Monoclinic ZrWSe2Te2 from first principles

ZrWSe2Te2 was derived from ZrPtSe2Te2 (P2/m; itself made from ZrTiSe4 by substitution) by replacing Pt by W.

How was it computed?
GPAW relaxed the cell in PBE+D3(BJ), with GPAW's PBE PAW data sets, plane waves to 550 eV, Gaussian smearing of 0.1 eV, D3(BJ) dispersion.

Computing times, on virtual CPUs of a shared server
Method | k-points | One run
PBE+D3(BJ) (GPAW) | 6×10×6 | 2.9 min on 6 CPUs
r2SCAN+rVV10 (VASP) | 6×10×6 | not given
One run is the wall time to compute the 6-atom cell from scratch, at fixed geometry with those k-points, plus any analysis of its bands, orbitals and charges, which differs between methods.

The cell's proportions changed by 32% as it relaxed. A machine-learned potential finds that this structure, once disturbed, distorts and gains at least 29 meV per atom. The density of states is a broadened average over interpolated bands, and can be 20% or more from the value at the Fermi level itself.

What does the calculation predict?
Property | PBE+D3(BJ)
Formation energy (eV/atom) | −0.577
Volume per atom (Å³) | 23.41
Density of states at E_F (states/eV per atom) | 0.56

It has no band gap in PBE+D3(BJ).

Where are the atoms?
The crystal is monoclinic (P2/m). Its primitive cell in POSCAR format:
ZrWSe2Te2
1.0
6.1381 0 0.1876
0 3.5893 0
0.1431 0 6.3811
Se Zr Te W
2 1 2 1
Direct
0.3134 0 0.2582
0.6866 0 0.7418
0.5 0.5 0
0.1704 0.5 0.7083
0.8296 0.5 0.2917
0 0 0